CaCoNiSn2 (I-4m2)

CaCoNiSn2 was derived from CaCoNiGe2 (I-4m2) by replacing Ge by Sn.

VASP relaxed the cell in PBEsol, with PBE PAW potentials (Ca_sv, Co, Ni, Sn_d), a 500 eV cutoff, Gaussian smearing of 0.1 eV. That geometry also served for the hybrid HSE06 (our DFT code).

Computing times, on virtual CPUs of a shared AMD EPYC server
Method | k-points | One run
PBEsol (VASP) | 10×10×10 | not given
r2SCAN (our DFT code) | 10×10×10 | 2.7 min on 1 CPU
HSE06 (our DFT code) | 8×8×8 | 1.8 min on 12 CPUs
PBEsol+DMFT (w2dynamics) | 10×10×10 | not given
One run is the wall time to compute the 5-atom cell from scratch, at fixed geometry with those k-points, plus any analysis of its bands, orbitals and charges, which differs between methods. DMFT's k-points and times are for primitive cells, which can have fewer atoms, and one run covers its bands and all the iterations of its loop.

The anisotropy is the energy with the spins across an axis, as a mean over such directions, less that with them along it. Here that axis is the crystal's main axis of symmetry. It is the spin-orbit part alone, with no dipolar or shape energy, for a perfectly ordered crystal at 0 K, from the magnetic force theorem on a finer k-mesh than the one listed (in the first method, 16×16×16). In tests on 17 metals, PBEsol gave the measured sign for 16, but came within a factor of two for only 10. HSE06 tends to make a metal's bands too wide and its moments too large, so a GGA is often nearer to measurement. Bulk CaCoNiSn2 was computed with parallel spins. At its relaxed geometry under PBEsol, the lower of two antiparallel starts ends within 15 meV per magnetic atom, so the true order is left open.

data_CaCoNiSn2
_symmetry_space_group_name_H-M 'I-4m2'
_symmetry_Int_Tables_number 119
_cell_length_a 4.249
_cell_length_b 4.249
_cell_length_c 10.919
_cell_angle_alpha 90
_cell_angle_beta 90
_cell_angle_gamma 90
loop_
_atom_site_label
_atom_site_fract_x
_atom_site_fract_y
_atom_site_fract_z
Ca1 0 0 0
Co1 0 0.5 0.25
Ni1 0.5 0 0.25
Sn1 0 0 0.3675

Property | PBEsol | HSE06
Formation energy (eV/atom) | −0.297 | n/a
Spin moment per atom (μB) | 0.19 | 0.33
Volume per atom (Å³) | 19.71 | n/a
Magnetocrystalline anisotropy (positive for an easy axis), in meV/atom | 0.031 | n/a

It has no band gap in PBEsol. It has none in HSE06 either. In our DFT code, PBEsol gives a magnetocrystalline anisotropy (positive for an easy axis) of 0.003 meV/atom. r2SCAN in our DFT code disagrees on the magnetocrystalline anisotropy (positive for an easy axis), giving −0.042 meV/atom. Dynamical mean-field theory (PBEsol+DMFT in w2dynamics; U = 7.3 eV and J = 0.88 eV on Co d; U = 8.5 eV and J = 0.93 eV on Ni d) describes the paramagnet at 600 K. Such results depend on U and J. The paramagnet is a Fermi liquid. It has a mass enhancement of 1.6 and no large unscreened d moment.

At 0 K, PBEsol in our DFT code finds no imaginary vibration at the zone centre, though the machine-learned potential PET-OMat-S finds a vibration that is very soft or unstable.